Relaxed structures: Ba4O3

In Ba4O3 at 4 GPa, every Ba atom was replaced by Ca or Sr. Each began in the structure of Ba4O3, and the atoms and the lattice relaxed at 4 GPa within its symmetry.

Ba4O3 (R-3m), at 4 GPa, relaxed in PBEsol (Quantum ESPRESSO):
{"group": "R-3m", "cell": {"a": 3.817, "c": 39.148}, "sites": [["Ba", "6c", 0, 0, 0.1167], ["Ba", "6c", 0, 0, 0.3724], ["O", "3a", 0, 0, 0], ["O", "6c", 0, 0, 0.2499]]}

Ba4O3 (R-3m), at 4 GPa, relaxed in mBEEF (VASP):
{"group": "R-3m", "cell": {"a": 3.863, "c": 39.551}, "sites": [["Ba", "6c", 0, 0, 0.1161], ["Ba", "6c", 0, 0, 0.3721], ["O", "3a", 0, 0, 0], ["O", "6c", 0, 0, 0.2504]]}

Ca4O3 (R-3m), at 4 GPa, relaxed in r2SCAN (VASP):
{"group": "R-3m", "cell": {"a": 3.406, "c": 33.852}, "sites": [["Ca", "6c", 0, 0, 0.1209], ["Ca", "6c", 0, 0, 0.3735], ["O", "3a", 0, 0, 0], ["O", "6c", 0, 0, 0.2527]]}

Ca4O3 (R-3m), at 4 GPa, relaxed in PBEsol (Quantum ESPRESSO):
{"group": "R-3m", "cell": {"a": 3.372, "c": 33.578}, "sites": [["Ca", "6c", 0, 0, 0.1204], ["Ca", "6c", 0, 0, 0.3733], ["O", "3a", 0, 0, 0], ["O", "6c", 0, 0, 0.2522]]}

Ca4O3 (R-3m), at 4 GPa, relaxed in mBEEF (VASP):
{"group": "R-3m", "cell": {"a": 3.436, "c": 34.165}, "sites": [["Ca", "6c", 0, 0, 0.1212], ["Ca", "6c", 0, 0, 0.3736], ["O", "3a", 0, 0, 0], ["O", "6c", 0, 0, 0.2527]]}

Sr4O3 (R-3m), at 4 GPa, relaxed in r2SCAN (VASP) (doubtful: two programs disagree under PBEsol):
{"group": "R-3m", "cell": {"a": 3.654, "c": 36.522}, "sites": [["O", "3a", 0, 0, 0], ["O", "6c", 0, 0, 0.2529], ["Sr", "6c", 0, 0, 0.1194], ["Sr", "6c", 0, 0, 0.373]]}

Sr4O3 (R-3m), at 4 GPa, relaxed in PBEsol (Quantum ESPRESSO) (doubtful: two programs disagree under PBEsol):
{"group": "R-3m", "cell": {"a": 3.609, "c": 36.214}, "sites": [["O", "3a", 0, 0, 0], ["O", "6c", 0, 0, 0.2522], ["Sr", "6c", 0, 0, 0.119], ["Sr", "6c", 0, 0, 0.3728]]}

Sr4O3 (R-3m), at 4 GPa, relaxed in mBEEF (VASP):
{"group": "R-3m", "cell": {"a": 3.677, "c": 36.572}, "sites": [["O", "3a", 0, 0, 0], ["O", "6c", 0, 0, 0.2531], ["Sr", "6c", 0, 0, 0.12], ["Sr", "6c", 0, 0, 0.3732]]}
